Relaxed structures: LaIrAs2

In LaIrAs2, every Ir atom was replaced by Cu, Ru or Pd. Each began in the structure of LaIrAs2, and the atoms and the lattice relaxed within its symmetry.

LaIrAs2 (R-3m), relaxed in PBEsol (our DFT code):
{"group": "R-3m", "cell": {"a": 4.065, "c": 16.744}, "sites": [["As", "6c", 0, 0, 0.2263], ["Ir", "3b", 0, 0, 0.5], ["La", "3a", 0, 0, 0]]}

LaIrAs2 (R-3m), relaxed in TM (VASP):
{"group": "R-3m", "cell": {"a": 4.079, "c": 16.692}, "sites": [["As", "6c", 0, 0, 0.2256], ["Ir", "3b", 0, 0, 0.5], ["La", "3a", 0, 0, 0]]}

LaCuAs2 (R-3m), unstable to distortion according to a learned potential, relaxed in r2SCAN (our DFT code):
{"group": "R-3m", "cell": {"a": 4.382, "c": 15.239}, "sites": [["As", "6c", 0, 0, 0.2137], ["Cu", "3b", 0, 0, 0.5], ["La", "3a", 0, 0, 0]]}

LaCuAs2 (R-3m), unstable to distortion according to a learned potential, relaxed in TM (VASP):
{"group": "R-3m", "cell": {"a": 4.342, "c": 15.008}, "sites": [["As", "6c", 0, 0, 0.2112], ["Cu", "3b", 0, 0, 0.5], ["La", "3a", 0, 0, 0]]}

LaRuAs2 (R-3m), relaxed in r2SCAN (our DFT code):
{"group": "R-3m", "cell": {"a": 4.212, "c": 15.856}, "sites": [["As", "6c", 0, 0, 0.2195], ["La", "3a", 0, 0, 0], ["Ru", "3b", 0, 0, 0.5]]}

LaRuAs2 (R-3m), relaxed in TM (VASP):
{"group": "R-3m", "cell": {"a": 4.231, "c": 15.268}, "sites": [["As", "6c", 0, 0, 0.2168], ["La", "3a", 0, 0, 0], ["Ru", "3b", 0, 0, 0.5]]}

LaPdAs2 (R-3m), relaxed in r2SCAN (our DFT code) (doubtful: it relaxed to a cell whose proportions differ from the given one's by over 8%):
{"group": "R-3m", "cell": {"a": 4.224, "c": 16.798}, "sites": [["As", "6c", 0, 0, 0.229], ["La", "3a", 0, 0, 0], ["Pd", "3b", 0, 0, 0.5]]}

LaPdAs2 (R-3m), relaxed in TM (VASP):
{"group": "R-3m", "cell": {"a": 4.342, "c": 15.301}, "sites": [["As", "6c", 0, 0, 0.2169], ["La", "3a", 0, 0, 0], ["Pd", "3b", 0, 0, 0.5]]}

LaCuAs2 (R-3m), held on the lattice of LaIrAs2, relaxed in PBEsol (our DFT code):
{"group": "R-3m", "cell": {"a": 4.065, "c": 16.743}, "sites": [["As", "6c", 0, 0, 0.2255], ["Cu", "3b", 0, 0, 0.5], ["La", "3a", 0, 0, 0]]}

LaCuAs2 (R-3m), held on the lattice of LaIrAs2, relaxed in r2SCAN (our DFT code):
{"group": "R-3m", "cell": {"a": 4.073, "c": 17.223}, "sites": [["As", "6c", 0, 0, 0.2284], ["Cu", "3b", 0, 0, 0.5], ["La", "3a", 0, 0, 0]]}

LaCuAs2 (R-3m), held on the lattice of LaIrAs2, relaxed in TM (VASP):
{"group": "R-3m", "cell": {"a": 4.079, "c": 16.698}, "sites": [["As", "6c", 0, 0, 0.2201], ["Cu", "3b", 0, 0, 0.5], ["La", "3a", 0, 0, 0]]}
